Relaxed structures: Pt3Cd3Ga2

Hydrostatic pressure was applied to Pt3Cd3Ga2. The atoms and the lattice relaxed at each pressure.

Pt3Cd3Ga2 (Pmm2), unstable to distortion according to a learned potential, relaxed in PBEsol (GPAW) (doubtful):
{"group": "Pmm2", "cell": {"a": 4.315, "b": 5.783, "c": 5.356}, "sites": [["Cd", "1b", 0, 0.5, 0.3244], ["Cd", "2g", 0, 0.2491, 0.8438], ["Ga", "1a", 0, 0, 0.3415], ["Ga", "1d", 0.5, 0.5, 0.6354], ["Pt", "1c", 0.5, 0, 0.6507], ["Pt", "2h", 0.5, 0.2363, 0.1802]]}

Pt3Cd3Ga2 (Pmm2), at 4 GPa, relaxed in PBEsol (GPAW) (doubtful):
{"group": "Pmm2", "cell": {"a": 4.353, "b": 5.702, "c": 5.188}, "sites": [["Cd", "1b", 0, 0.5, 0.3388], ["Cd", "2g", 0, 0.2469, 0.8393], ["Ga", "1a", 0, 0, 0.3324], ["Ga", "1d", 0.5, 0.5, 0.6722], ["Pt", "1c", 0.5, 0, 0.6428], ["Pt", "2h", 0.5, 0.2421, 0.1676]]}

Pt3Cd3Ga2 (Pmm2), at 8 GPa, relaxed in PBEsol (GPAW):
{"group": "Pmm2", "cell": {"a": 4.36, "b": 5.643, "c": 5.104}, "sites": [["Cd", "1b", 0, 0.5, 0.3408], ["Cd", "2g", 0, 0.2472, 0.8384], ["Ga", "1a", 0, 0, 0.3317], ["Ga", "1d", 0.5, 0.5, 0.674], ["Pt", "1c", 0.5, 0, 0.6444], ["Pt", "2h", 0.5, 0.244, 0.1661]]}

Pt3Cd3Ga2 (Pmm2), at 16 GPa, relaxed in PBEsol (GPAW) (doubtful):
{"group": "Pmm2", "cell": {"a": 4.346, "b": 5.559, "c": 4.991}, "sites": [["Cd", "1b", 0, 0.5, 0.3424], ["Cd", "2g", 0, 0.2479, 0.8377], ["Ga", "1a", 0, 0, 0.3315], ["Ga", "1d", 0.5, 0.5, 0.6725], ["Pt", "1c", 0.5, 0, 0.6472], ["Pt", "2h", 0.5, 0.2458, 0.1655]]}
